Relaxed structures: RuCuAl3

Shear strain was applied to RuCuAl3 between [110] and [001]. The strain is the decrease of the right angle between them, in hundredths of a radian. Only the atoms relaxed in the strained cells.

RuCuAl3 (I4mm), relaxed in WC (Quantum ESPRESSO):
{"group": "I4mm", "cell": {"a": 3.134, "c": 13.77}, "sites": [["Al", "2a", 0, 0, 0.1944], ["Al", "2a", 0, 0, 0.8059], ["Al", "2a", 0, 0, 0.9989], ["Cu", "2a", 0, 0, 0.6043], ["Ru", "2a", 0, 0, 0.3964]]}

RuCuAl3 (I4mm), relaxed in MS2 (VASP):
{"group": "I4mm", "cell": {"a": 3.123, "c": 13.845}, "sites": [["Al", "2a", 0, 0, 0.1939], ["Al", "2a", 0, 0, 0.8064], ["Al", "2a", 0, 0, 0.9992], ["Cu", "2a", 0, 0, 0.6034], ["Ru", "2a", 0, 0, 0.3971]]}

RuCuAl3 (I4mm), relaxed in r2SCAN-L (VASP):
{"group": "I4mm", "cell": {"a": 3.137, "c": 13.799}, "sites": [["Al", "2a", 0, 0, 0.195], ["Al", "2a", 0, 0, 0.8053], ["Al", "2a", 0, 0, 0.9989], ["Cu", "2a", 0, 0, 0.6044], ["Ru", "2a", 0, 0, 0.3964]]}

RuCuAl3 (I4mm), relaxed in LDA (SIESTA):
{"group": "I4mm", "cell": {"a": 3.103, "c": 13.652}, "sites": [["Al", "2a", 0, 0, 0.1942], ["Al", "2a", 0, 0, 0.8054], ["Al", "2a", 0, 0, 0.9996], ["Cu", "2a", 0, 0, 0.6043], ["Ru", "2a", 0, 0, 0.3966]]}

RuCuAl3 (I4mm), +2.25% shear strain between [110] and [001], relaxed in r2SCAN (VASP):
{"group": "Cm", "cell": {"a": 4.417, "b": 4.417, "c": 7.23, "beta": 106.49}, "sites": [["Al", "2a", 0.0047, 0, 0.0027], ["Al", "2a", 0.1938, 0, 0.3877], ["Al", "2a", 0.3028, 0.5, 0.6111], ["Cu", "2a", 0.3922, 0, 0.7913], ["Ru", "2a", 0.1064, 0.5, 0.2072]]}

RuCuAl3 (I4mm), +2.25% shear strain between [110] and [001], relaxed in PBEsol (VASP):
{"group": "Cm", "cell": {"a": 4.424, "b": 4.424, "c": 7.205, "beta": 106.58}, "sites": [["Al", "2a", 0.0049, 0, 0.0025], ["Al", "2a", 0.1937, 0, 0.3875], ["Al", "2a", 0.3028, 0.5, 0.6112], ["Cu", "2a", 0.3924, 0, 0.7919], ["Ru", "2a", 0.1063, 0.5, 0.2069]]}

RuCuAl3 (I4mm), +4.5% shear strain between [110] and [001], relaxed in r2SCAN (VASP):
{"group": "Cm", "cell": {"a": 4.418, "b": 4.417, "c": 7.183, "beta": 105.31}, "sites": [["Al", "2a", 0.1998, 0, 0.3888], ["Al", "2a", 0.306, 0.5, 0.6121], ["Al", "2a", 0.4918, 0.5, 0.9971], ["Cu", "2a", 0.1117, 0.5, 0.2093], ["Ru", "2a", 0.3907, 0, 0.7927]]}

RuCuAl3 (I4mm), +4.5% shear strain between [110] and [001], relaxed in PBEsol (VASP):
{"group": "Cm", "cell": {"a": 4.425, "b": 4.424, "c": 7.159, "beta": 105.41}, "sites": [["Al", "2a", 0.1999, 0, 0.3886], ["Al", "2a", 0.3064, 0.5, 0.6123], ["Al", "2a", 0.4916, 0.5, 0.9973], ["Cu", "2a", 0.1113, 0.5, 0.2087], ["Ru", "2a", 0.3909, 0, 0.793]]}

RuCuAl3 (I4mm), +6.75% shear strain between [110] and [001], relaxed in r2SCAN (VASP):
{"group": "Cm", "cell": {"a": 4.419, "b": 4.417, "c": 7.137, "beta": 104.13}, "sites": [["Al", "2a", 0.2022, 0, 0.3886], ["Al", "2a", 0.3059, 0.5, 0.6118], ["Al", "2a", 0.4885, 0.5, 0.9969], ["Cu", "2a", 0.1154, 0.5, 0.2102], ["Ru", "2a", 0.3879, 0, 0.7925]]}

RuCuAl3 (I4mm), +6.75% shear strain between [110] and [001], relaxed in PBEsol (VASP):
{"group": "Cm", "cell": {"a": 4.426, "b": 4.424, "c": 7.113, "beta": 104.22}, "sites": [["Al", "2a", 0.2024, 0, 0.3885], ["Al", "2a", 0.3064, 0.5, 0.6121], ["Al", "2a", 0.4883, 0.5, 0.9971], ["Cu", "2a", 0.1146, 0.5, 0.2095], ["Ru", "2a", 0.3882, 0, 0.7928]]}

RuCuAl3 (I4mm), +6.75% shear strain between [110] and [001], relaxed in WC (Quantum ESPRESSO):
{"group": "Cm", "cell": {"a": 4.436, "b": 4.433, "c": 7.095, "beta": 104.31}, "sites": [["Al", "2a", 0.2027, 0, 0.3885], ["Al", "2a", 0.3061, 0.5, 0.6115], ["Al", "2a", 0.4879, 0.5, 0.9973], ["Cu", "2a", 0.1155, 0.5, 0.2102], ["Ru", "2a", 0.3877, 0, 0.7925]]}

RuCuAl3 (I4mm), +6.75% shear strain between [110] and [001], relaxed in MS2 (VASP):
{"group": "Cm", "cell": {"a": 4.418, "b": 4.416, "c": 7.124, "beta": 104.16}, "sites": [["Al", "2a", 0.2017, 0, 0.3874], ["Al", "2a", 0.3067, 0.5, 0.6124], ["Al", "2a", 0.4889, 0.5, 0.9982], ["Cu", "2a", 0.1139, 0.5, 0.2082], ["Ru", "2a", 0.3888, 0, 0.7939]]}

RuCuAl3 (I4mm), +6.75% shear strain between [110] and [001], relaxed in r2SCAN-L (VASP):
{"group": "Cm", "cell": {"a": 4.439, "b": 4.436, "c": 7.108, "beta": 104.29}, "sites": [["Al", "2a", 0.2024, 0, 0.3895], ["Al", "2a", 0.3051, 0.5, 0.6101], ["Al", "2a", 0.4886, 0.5, 0.9972], ["Cu", "2a", 0.1157, 0.5, 0.2108], ["Ru", "2a", 0.3881, 0, 0.7925]]}

RuCuAl3 (I4mm), +6.75% shear strain between [110] and [001], relaxed in LDA (SIESTA):
{"group": "Cm", "cell": {"a": 4.392, "b": 4.389, "c": 7.032, "beta": 104.29}, "sites": [["Al", "2a", 0.2018, 0, 0.388], ["Al", "2a", 0.3056, 0.5, 0.6104], ["Al", "2a", 0.4899, 0.5, 0.9988], ["Cu", "2a", 0.114, 0.5, 0.21], ["Ru", "2a", 0.3887, 0, 0.7929]]}
